Computed properties of TmAgSe2 (P-421m)

TmAgSe2 was derived from TmAgTe2 (P-421m) by replacing Te by Se.

PBEsol: plane-wave DFT (our DFT code), gave the structure
MACE-MPA-0: machine-learned potential, relaxed for itself
MGGAC: meta-GGA DFT (VASP), at the PBEsol geometry
r2SCAN: meta-GGA DFT (VASP), relaxed for itself

Computing times, on virtual CPUs of a shared AMD EPYC server
Method | k-points | One run
PBEsol (our DFT code) | 6×6×8 | 99 s on 6 CPUs
MGGAC (VASP) | 6×6×8 | not given
r2SCAN (VASP) | 6×6×8 | not given
HISS (our DFT code) | 3×3×5 | 8.4 min on 4 CPUs
HSE06 (our DFT code) | 5×5×7 | 6.6 min on 12 CPUs
MACE-MPA-0 | n/a | under 1 s on 1 CPU
One run is the wall time to compute the 8-atom cell from scratch, at fixed geometry with those k-points, plus any analysis of its bands, orbitals and charges, which differs between methods.

PBEsol: Without U the 4f levels lie too near the Fermi level. MGGAC: Without U the 4f levels lie too near the Fermi level. r2SCAN: Without U the 4f levels lie too near the Fermi level. MGGAC is a meta-GGA whose exchange comes from a model hole and depends on the kinetic energy density alone. The density of states is a broadened average over interpolated bands, and can be 20% or more from the value at the Fermi level itself. Bulk TmAgSe2 was computed with parallel spins. At its relaxed geometry under PBEsol, the lower of two antiparallel starts ends within 15 meV per magnetic atom, so the true order is left open. A review of the runs doubts the density of states from MGGAC (VASP), as the average over energy may be far from the value at the Fermi level itself, and can even change the other way.

Property | PBEsol | MACE-MPA-0 | MGGAC | r2SCAN
Formation energy (eV/atom) | −1.085 | −1.214 | n/a | −1.341
Spin moment per atom (μB) | 0.47 | n/a | 0.50 | 0.49
Volume per atom (Å³) | 23.24 | 24.06 | n/a | 24.14
Bulk modulus (GPa) | n/a | 49 | n/a | n/a
Density of states at E_F (states/eV per atom) | 2.03 | n/a | 0.59 | 0.59

It has no band gap in PBEsol, and the states at the Fermi level are mainly Tm f. r2SCAN in our DFT code has no result, as it didn't converge within the allowed steps.

At 0 K, MACE-MPA-0 finds no imaginary vibration in a supercell of 64 atoms.

Tetragonal, P-421m (No. 113), with a = 6.672 Å, c = 4.176 Å
Ag 2a (0, 0, 0)
Se 4e (0.204, 0.704, 0.277)
Tm 2c (1/2, 0, 0.215)